Relaxed structures: CdSnO2

In CdSnO2, every Cd atom was replaced by Cu or Zn. Each began in the structure of CdSnO2, and the atoms and the lattice relaxed within its symmetry.

ZnSnO2 (Imma), held on the lattice of CdSnO2, relaxed in PBE+D3(BJ) (VASP):
{"group": "Imma", "cell": {"a": 5.556, "b": 5.851, "c": 8.389}, "sites": [["O", "8g", 0.25, 0.0057, 0.75], ["Sn", "4e", 0, 0.25, 0.8778], ["Zn", "4e", 0, 0.25, 0.2752]]}
